Relaxed structures: VPtNi

Films of VPtNi with (110) faces were cut to different thicknesses. Each has the bulk's composition, and bare surfaces. Indices refer to the conventional cell of the ordered crystal (Pmmm). The in-plane lattice was held at the bulk's, and all atoms relaxed.

The (110) surface of VPtNi (Pmmm), 4.3 Å film, relaxed in PBEsol:
12
Lattice="4.4671 0 0 0 7.9685 0 0 0 15.1357" pbc="T T F"
V 1.489 0 6.548
Pt 3.711 1.352 6.511
Pt 3.711 6.616 6.511
Ni 1.512 2.771 6.592
V 3.697 3.984 6.628
Ni 1.512 5.197 6.592
Ni 3.227 2.771 8.544
V 1.042 3.984 8.508
Ni 3.227 5.197 8.544
V 3.25 0 8.588
Pt 1.028 1.352 8.625
Pt 1.028 6.616 8.625

The (110) surface of VPtNi (Pmmm), 6.4 Å film, relaxed in PBEsol:
18
Lattice="4.4671 0 0 0 7.9685 0 0 0 17.2714" pbc="T T F"
V 1.464 0 6.523
Pt 3.668 1.384 6.517
Pt 3.668 6.585 6.517
Ni 1.476 2.773 6.581
V 3.634 3.984 6.623
Ni 1.476 5.196 6.581
V 3.159 0 8.636
Pt 0.926 1.362 8.636
Ni 3.159 2.77 8.636
V 0.926 3.984 8.636
Ni 3.159 5.198 8.636
Pt 0.926 6.606 8.636
V 2.685 3.984 10.648
V 0.387 0 10.749
Ni 0.376 2.773 10.69
Ni 0.376 5.196 10.69
Pt 2.65 1.384 10.755
Pt 2.65 6.585 10.755

The (110) surface of VPtNi (Pmmm), 8.5 Å film, relaxed in PBEsol:
24
Lattice="4.4671 0 0 0 7.9685 0 0 0 19.4071" pbc="T T F"
V 1.448 0 6.491
Pt 3.673 1.381 6.516
Pt 3.673 6.588 6.516
Ni 1.476 2.774 6.575
V 3.617 3.984 6.616
Ni 1.476 5.195 6.575
V 3.184 0 8.623
Pt 0.947 1.371 8.616
Ni 3.181 2.771 8.647
V 0.945 3.984 8.587
Ni 3.181 5.197 8.647
Pt 0.947 6.597 8.616
V 0.247 0 10.784
Pt 2.485 1.371 10.791
Ni 0.251 2.771 10.76
V 2.486 3.984 10.82
Ni 0.251 5.197 10.76
Pt 2.485 6.597 10.791
Ni 1.955 2.774 12.832
V 4.281 3.984 12.791
Ni 1.955 5.195 12.832
V 1.984 0 12.916
Pt 4.225 1.381 12.891
Pt 4.225 6.588 12.891
